Relaxed structures: In3Ga3S2Te4

In In3Ga3S2Te4, one Ga atom in 9 (site 2 of 3) was replaced by Zn or Pb. All runs used one cell of 36 atoms, in which the atoms and the lattice relaxed.

In3Ga3S2Te4 (Cm), relaxed in LDA (CP2K):
{"group": "Cm", "cell": {"a": 18.331, "b": 3.976, "c": 10.132, "beta": 106.01}, "sites": [["Ga", "2a", 0.0576, 0.5, 0.0934], ["Ga", "2a", 0.1352, 0, 0.4452], ["Ga", "2a", 0.4405, 0, 0.9122], ["In", "2a", 0.2274, 0, 0.2926], ["In", "2a", 0.2692, 0.5, 0.7081], ["In", "2a", 0.3677, 0.5, 0.5509], ["S", "2a", 0.1258, 0, 0.0654], ["S", "2a", 0.3709, 0.5, 0.9351], ["Te", "2a", 0.0396, 0.5, 0.347], ["Te", "2a", 0.1635, 0, 0.7145], ["Te", "2a", 0.3302, 0.5, 0.2654], ["Te", "2a", 0.4726, 0, 0.6701]]}

Zn substituting for Ga (site 2 of 3) in In3Ga3S2Te4 (Cm), 1 in 9, relaxed in r2SCAN+D3(BJ) (our DFT code):
36
Lattice="-3.1073 0 9.7795 -9.3612 -6.0284 -0.0609 9.3612 -6.0284 0.0609" pbc="T T T"
S -7.247 -6.014 0.561
S 2.115 -4.033 0.622
S 2.139 -8.038 0.665
Ga 0.794 -2.009 0.848
Ga 0.791 -10.028 0.903
Ga 0.791 -6.048 0.903
Te -4.078 -8.038 2.582
Te -4.082 -4.025 2.63
Te 5.279 -6.022 2.691
In -6.054 -6.038 2.822
In 3.323 -8.038 2.919
In 3.307 -4.01 2.883
Te -0.382 -2.009 3.35
Te -0.3 -10.033 3.372
Te -0.3 -6.043 3.372
Ga -8.236 -6.043 4.255
Ga 1.126 -4.004 4.316
Ga 1.164 -8.038 4.375
In -4.179 -8.038 5.382
In -4.135 -3.982 5.438
In 5.226 -6.066 5.499
Te -2.618 -10.033 6.593
Te -2.618 -6.043 6.593
Te -2.517 -2.009 6.625
In -6.491 -8.038 6.869
Te -8.441 -6.021 6.889
In -6.461 -4.02 6.913
Te 0.933 -8.038 7.008
In 2.9 -6.027 6.974
Te 0.92 -4.026 6.95
Zn -4.097 -2.009 8.849
Ga -3.976 -10.045 8.929
Ga -3.976 -6.031 8.929
S -5.304 -8.038 9.118
S 4.057 -5.967 9.233
S -5.304 -4.081 9.172

Zn substituting for Ga (site 2 of 3) in In3Ga3S2Te4 (Cm), 1 in 9, relaxed in rVV10 (our DFT code):
36
Lattice="-2.8252 0 9.9896 -9.0807 -6.1997 -0.2431 9.0807 -6.1997 0.2431" pbc="T T T"
S -6.87 -6.119 0.41
S 2.209 -8.266 0.683
S 2.211 -4.213 0.653
Ga 0.755 -2.067 0.811
Ga 0.845 -10.319 0.926
Ga 0.845 -6.214 0.926
Te -3.728 -8.266 2.594
Te -3.695 -4.139 2.623
In -5.72 -6.187 2.708
Te 5.385 -6.194 2.866
In 3.396 -8.266 2.987
In 3.36 -4.146 2.951
Te -0.273 -10.321 3.467
Te -0.273 -6.211 3.467
Te -0.303 -2.067 3.477
Ga -7.921 -6.213 4.235
Ga 1.194 -8.266 4.505
Ga 1.16 -4.12 4.478
In -3.942 -8.266 5.442
In -3.901 -4.116 5.471
In 5.179 -6.217 5.714
Te -2.392 -10.32 6.71
Te -2.392 -6.213 6.71
Te -2.364 -2.067 6.726
Te -8.231 -6.195 6.929
In -6.267 -8.266 7.021
In -6.234 -4.151 7.05
Te 0.884 -8.266 7.202
Te 0.85 -4.138 7.173
In 2.846 -6.181 7.293
Zn -3.838 -2.067 9.046
Ga -3.718 -10.335 9.147
Ga -3.718 -6.198 9.147
S -5.083 -8.266 9.319
S -5.095 -4.204 9.352
S 3.986 -6.129 9.595

Zn substituting for Ga (site 2 of 3) in In3Ga3S2Te4 (Cm), 1 in 9, relaxed in LDA (CP2K):
36
Lattice="-2.9564 0 9.6266 -9.1252 -5.978 -0.1294 9.1252 -5.978 0.1294" pbc="T T T"
S -7.02 -5.962 0.477
S 2.131 -7.971 0.648
S 2.105 -4.001 0.607
Ga 0.774 -1.993 0.837
Ga 0.792 -9.947 0.899
Ga 0.792 -5.994 0.899
Te -3.894 -7.971 2.48
Te -3.889 -3.993 2.524
In -5.856 -5.985 2.729
Te 5.237 -5.97 2.654
In 3.293 -7.971 2.893
In 3.269 -3.978 2.858
Te -0.306 -9.948 3.345
Te -0.306 -5.993 3.345
Te -0.387 -1.993 3.327
Ga -8.01 -5.994 4.163
Ga 1.157 -7.971 4.347
Ga 1.115 -3.97 4.292
In -4.046 -7.971 5.255
In -3.986 -3.944 5.308
In 5.139 -6.019 5.437
Te -2.475 -9.947 6.449
Te -2.475 -5.995 6.449
Te -2.371 -1.993 6.496
In -6.311 -7.971 6.759
Te -8.244 -5.965 6.781
In -6.272 -3.98 6.793
In 2.853 -5.984 6.922
Te 0.882 -3.998 6.911
Te 0.89 -7.971 6.963
Zn -3.931 -1.993 8.693
Ga -3.807 -9.965 8.775
Ga -3.807 -5.977 8.775
S -5.13 -7.971 8.987
S -5.123 -4.029 9.036
S 4.002 -5.935 9.165

Pb substituting for Ga (site 2 of 3) in In3Ga3S2Te4 (Cm), 1 in 9, relaxed in r2SCAN+D3(BJ) (our DFT code):
36
Lattice="-3.0599 0 9.9031 -9.3039 -6.1457 -0.0907 9.3039 -6.1457 0.0907" pbc="T T T"
S -7.186 -6.114 0.586
S 2.181 -8.194 0.73
S 2.118 -4.129 0.676
Ga 0.797 -10.178 0.915
Ga 0.797 -6.21 0.915
Ga 0.938 -2.049 1.021
Te -4.027 -8.194 2.649
Te -4.004 -4.106 2.686
In -5.96 -6.133 2.83
Te 5.3 -6.137 2.777
In 3.344 -4.109 2.921
In 3.368 -8.194 2.98
Te -0.246 -10.215 3.419
Te -0.246 -6.173 3.419
Te -0.281 -2.049 3.41
Ga -8.135 -6.135 4.276
Ga 1.208 -8.194 4.441
Ga 1.169 -4.108 4.367
In -4.146 -8.194 5.462
In -4.134 -4.132 5.492
In 5.169 -6.111 5.583
Te -2.513 -2.049 6.486
Te -2.582 -10.212 6.671
Te -2.582 -6.177 6.671
In -6.481 -8.194 6.926
Te -8.444 -6.166 6.894
In -6.45 -4.193 6.983
Te 0.859 -4.077 6.985
Te 1.003 -8.194 7.091
In 2.854 -6.05 7.074
Ga -3.916 -10.118 9.025
Ga -3.916 -6.27 9.025
Pb -4.119 -2.049 9.044
S -5.271 -8.194 9.188
S -5.425 -4.534 9.273
S 3.879 -5.709 9.364

Pb substituting for Ga (site 2 of 3) in In3Ga3S2Te4 (Cm), 1 in 9, relaxed in rVV10 (our DFT code):
36
Lattice="-2.8124 0 10.0131 -9.0609 -6.3351 -0.2491 9.0609 -6.3351 0.2491" pbc="T T T"
S -6.868 -6.254 0.403
S 2.267 -8.447 0.725
S 2.193 -4.305 0.652
Ga 0.852 -10.488 0.919
Ga 0.852 -6.405 0.919
Ga 0.945 -2.112 0.958
Te -3.71 -8.447 2.578
In -5.659 -6.314 2.687
Te -3.668 -4.231 2.672
Te 5.393 -6.328 2.921
In 3.402 -4.245 2.936
In 3.434 -8.447 3.032
Te -0.228 -10.526 3.474
Te -0.228 -6.367 3.474
Te -0.255 -2.112 3.468
Ga -7.861 -6.327 4.193
Ga 1.2 -4.232 4.442
Ga 1.236 -8.447 4.535
In -3.913 -8.447 5.435
In -3.914 -4.262 5.516
In 5.147 -6.297 5.766
Te -2.364 -2.112 6.635
Te -2.365 -10.521 6.711
Te -2.365 -6.373 6.711
Te -8.249 -6.367 6.868
In -6.267 -8.447 6.976
In -6.255 -4.338 7.081
Te 0.812 -4.191 7.118
Te 0.962 -8.447 7.252
In 2.806 -6.221 7.33
Ga -3.691 -10.413 9.139
Ga -3.691 -6.481 9.139
Pb -4.052 -2.112 9.206
S -5.071 -8.447 9.294
S -5.256 -4.742 9.413
S 3.805 -5.816 9.662

Pb substituting for Ga (site 2 of 3) in In3Ga3S2Te4 (Cm), 1 in 9, relaxed in LDA (CP2K):
36
Lattice="-2.895 0 9.7346 -9.0502 -6.0956 -0.1657 9.0502 -6.0956 0.1657" pbc="T T T"
S -6.954 -6.059 0.491
S 2.179 -8.128 0.715
S 2.096 -4.101 0.657
Ga 0.803 -10.096 0.91
Ga 0.803 -6.159 0.91
Ga 0.908 -2.032 0.996
Te -3.826 -8.128 2.53
Te -3.794 -4.078 2.576
In -5.748 -6.085 2.72
Te 5.256 -6.081 2.742
In 3.302 -4.074 2.886
In 3.341 -8.128 2.954
Te -0.253 -10.129 3.387
Te -0.253 -6.126 3.387
Te -0.291 -2.032 3.387
Ga -7.892 -6.084 4.172
Ga 1.158 -4.075 4.337
Ga 1.201 -8.128 4.406
In -3.997 -8.128 5.314
In -3.983 -4.106 5.353
In 5.068 -6.054 5.519
Te -2.377 -2.032 6.363
Te -2.424 -10.123 6.51
Te -2.424 -6.132 6.51
In -6.283 -8.128 6.798
Te -8.23 -6.112 6.776
In -6.252 -4.148 6.86
Te 0.82 -4.047 6.942
Te 0.953 -8.128 7.04
In 2.799 -6.011 7.026
Ga -3.723 -10.032 8.857
Ga -3.723 -6.223 8.857
Pb -3.924 -2.032 8.879
S -5.087 -8.128 9.039
S -5.204 -4.464 9.124
S 3.847 -5.695 9.29
